Relaxed structures: SnPtS2Se2

In SnPtS2Se2, every Sn atom was replaced by Ti, Zr, Hf or W. Each began in the structure of SnPtS2Se2, and the atoms and the lattice relaxed within its symmetry.

SnPtS2Se2 (C2/m), relaxed in vdW-DF3-opt2 (Quantum ESPRESSO):
{"group": "C2/m", "cell": {"a": 13.093, "b": 3.697, "c": 6.409, "beta": 116.92}, "sites": [["Pt", "2d", 0, 0.5, 0.5], ["S", "4i", 0.1081, 0, 0.7462], ["Se", "4i", 0.1334, 0.5, 0.31], ["Sn", "2a", 0, 0, 0]]}

TiPtS2Se2 (C2/m), unstable to distortion according to a learned potential, relaxed in r2SCAN+rVV10 (our DFT code):
{"group": "C2/m", "cell": {"a": 13.324, "b": 3.543, "c": 5.97, "beta": 116.0}, "sites": [["Pt", "2d", 0, 0.5, 0.5], ["S", "4i", 0.1102, 0, 0.7651], ["Se", "4i", 0.1299, 0.5, 0.2903], ["Ti", "2a", 0, 0, 0]]}

TiPtS2Se2 (C2/m), unstable to distortion according to a learned potential, relaxed in LDA (SIESTA):
{"group": "C2/m", "cell": {"a": 12.608, "b": 3.497, "c": 5.843, "beta": 116.79}, "sites": [["Pt", "2d", 0, 0.5, 0.5], ["S", "4i", 0.119, 0, 0.7736], ["Se", "4i", 0.1404, 0.5, 0.2935], ["Ti", "2a", 0, 0, 0]]}

ZrPtS2Se2 (C2/m), unstable to distortion according to a learned potential, relaxed in r2SCAN+rVV10 (our DFT code):
{"group": "C2/m", "cell": {"a": 13.712, "b": 3.655, "c": 6.052, "beta": 115.21}, "sites": [["Pt", "2d", 0, 0.5, 0.5], ["S", "4i", 0.1091, 0, 0.7445], ["Se", "4i", 0.1323, 0.5, 0.3009], ["Zr", "2a", 0, 0, 0]]}

ZrPtS2Se2 (C2/m), unstable to distortion according to a learned potential, relaxed in rVV10 (our DFT code):
{"group": "C2/m", "cell": {"a": 13.549, "b": 3.705, "c": 6.145, "beta": 115.16}, "sites": [["Pt", "2d", 0, 0.5, 0.5], ["S", "4i", 0.112, 0, 0.7472], ["Se", "4i", 0.1366, 0.5, 0.2978], ["Zr", "2a", 0, 0, 0]]}

ZrPtS2Se2 (C2/m), unstable to distortion according to a learned potential, relaxed in LDA (SIESTA):
{"group": "C2/m", "cell": {"a": 13.077, "b": 3.599, "c": 5.88, "beta": 115.14}, "sites": [["Pt", "2d", 0, 0.5, 0.5], ["S", "4i", 0.1164, 0, 0.7479], ["Se", "4i", 0.1421, 0.5, 0.3003], ["Zr", "2a", 0, 0, 0]]}

HfPtS2Se2 (C2/m), relaxed in r2SCAN+rVV10 (our DFT code):
{"group": "C2/m", "cell": {"a": 13.687, "b": 3.642, "c": 6.065, "beta": 115.23}, "sites": [["Hf", "2a", 0, 0, 0], ["Pt", "2d", 0, 0.5, 0.5], ["S", "4i", 0.1081, 0, 0.7473], ["Se", "4i", 0.1306, 0.5, 0.2978]]}

HfPtS2Se2 (C2/m), relaxed in rVV10 (our DFT code):
{"group": "C2/m", "cell": {"a": 13.524, "b": 3.697, "c": 6.17, "beta": 115.21}, "sites": [["Hf", "2a", 0, 0, 0], ["Pt", "2d", 0, 0.5, 0.5], ["S", "4i", 0.1108, 0, 0.7495], ["Se", "4i", 0.1349, 0.5, 0.2954]]}

HfPtS2Se2 (C2/m), relaxed in LDA (SIESTA):
{"group": "C2/m", "cell": {"a": 13.05, "b": 3.588, "c": 5.889, "beta": 115.34}, "sites": [["Hf", "2a", 0, 0, 0], ["Pt", "2d", 0, 0.5, 0.5], ["S", "4i", 0.1156, 0, 0.7519], ["Se", "4i", 0.14, 0.5, 0.2974]]}

WPtS2Se2 (C2/m), unstable to distortion according to a learned potential, relaxed in vdW-DF3-opt2 (Quantum ESPRESSO):
{"group": "C2/m", "cell": {"a": 12.337, "b": 3.485, "c": 6.36, "beta": 116.97}, "sites": [["Pt", "2d", 0, 0.5, 0.5], ["S", "4i", 0.1131, 0, 0.7778], ["Se", "4i", 0.1368, 0.5, 0.293], ["W", "2a", 0, 0, 0]]}

TiPtS2Se2 (C2/m), held on the lattice of SnPtS2Se2, relaxed in r2SCAN+rVV10 (our DFT code):
{"group": "C2/m", "cell": {"a": 13.368, "b": 3.671, "c": 6.349, "beta": 115.93}, "sites": [["Pt", "2d", 0, 0.5, 0.5], ["S", "4i", 0.1016, 0, 0.7531], ["Se", "4i", 0.1231, 0.5, 0.283], ["Ti", "2a", 0, 0, 0]]}

TiPtS2Se2 (C2/m), held on the lattice of SnPtS2Se2, relaxed in rVV10 (our DFT code):
{"group": "C2/m", "cell": {"a": 13.143, "b": 3.751, "c": 6.512, "beta": 117.18}, "sites": [["Pt", "2d", 0, 0.5, 0.5], ["S", "4i", 0.1045, 0, 0.7592], ["Se", "4i", 0.1281, 0.5, 0.285], ["Ti", "2a", 0, 0, 0]]}

TiPtS2Se2 (C2/m), held on the lattice of SnPtS2Se2, relaxed in LDA (SIESTA):
{"group": "C2/m", "cell": {"a": 12.579, "b": 3.66, "c": 6.364, "beta": 117.08}, "sites": [["Pt", "2d", 0, 0.5, 0.5], ["S", "4i", 0.1065, 0, 0.7571], ["Se", "4i", 0.132, 0.5, 0.2866], ["Ti", "2a", 0, 0, 0]]}
